Relaxed structures: Sn2GeSi5

In Sn2GeSi5, every Si atom was replaced by C or Pb. Each began in the structure of Sn2GeSi5, and the atoms and the lattice relaxed within its symmetry.

Sn2GeC5 (Pmm2), unstable to distortion according to a learned potential, relaxed in PBEsol (GPAW):
{"group": "Pmm2", "cell": {"a": 2.623, "b": 6.837, "c": 6.525}, "sites": [["C", "1d", 0.5, 0.5, 0.0418], ["C", "2g", 0, 0.2389, 0.8706], ["C", "2h", 0.5, 0.3175, 0.9256], ["Ge", "1a", 0, 0, 0.7043], ["Sn", "1b", 0, 0.5, 0.3496], ["Sn", "1c", 0.5, 0, 0.3119]]}
